Computed properties of Mo2Re2ZnAl (Cm)

The starting structure is that of Re2Al (I4/mmm), with half of the Al replaced by Zn and half of the Re replaced by Mo in one ordered arrangement.

We optimised the atoms and lattice with plane-wave PBEsol in VASP, keeping the symmetry. For comparison we relaxed it with the machine-learned potential PET-OMAD-S.

Computing times, on virtual CPUs of a shared server
Method | k-points | One run
PBEsol (VASP) | 13×13×7 | not given
r2SCAN (GPAW) | 13×13×7 | 13 min on 8 CPUs
PET-OMAD-S | n/a | under 1 s on 1 CPU
One run is the wall time to compute the 6-atom cell from scratch, at fixed geometry with those k-points, plus any analysis of its bands, orbitals and charges, which differs between methods.

The density of states is a broadened average over interpolated bands, and can be 20% or more from the value at the Fermi level itself.

The crystal is monoclinic (Cm). Its primitive cell in JSON:
{"lattice_angstrom": [[1.5693, -1.5625, 4.4645], [1.5693, 1.5625, 4.4645], [-6.274, 0.0, 0.0]], "species": ["Al", "Zn", "Mo", "Mo", "Re", "Re"], "fractional": [[0.0002, 0.0002, 0.997], [0.9992, 0.9992, 0.5005], [0.325, 0.325, 0.1611], [0.6772, 0.6772, 0.3387], [0.3271, 0.3271, 0.6677], [0.6712, 0.6712, 0.835]]}

Method | Formation energy (eV/atom) | Volume per atom (Å³) | Bulk modulus (GPa) | Density of states at E_F (states/eV per atom)
PBEsol | −0.043 | 14.59 | n/a | 0.56
PET-OMAD-S | −0.031 | 14.51 | 218 | n/a

It has no band gap in PBEsol, and the states at the Fermi level are mainly Mo d and Re d.

At 0 K, PET-OMAD-S finds no imaginary vibration in a supercell of 48 atoms.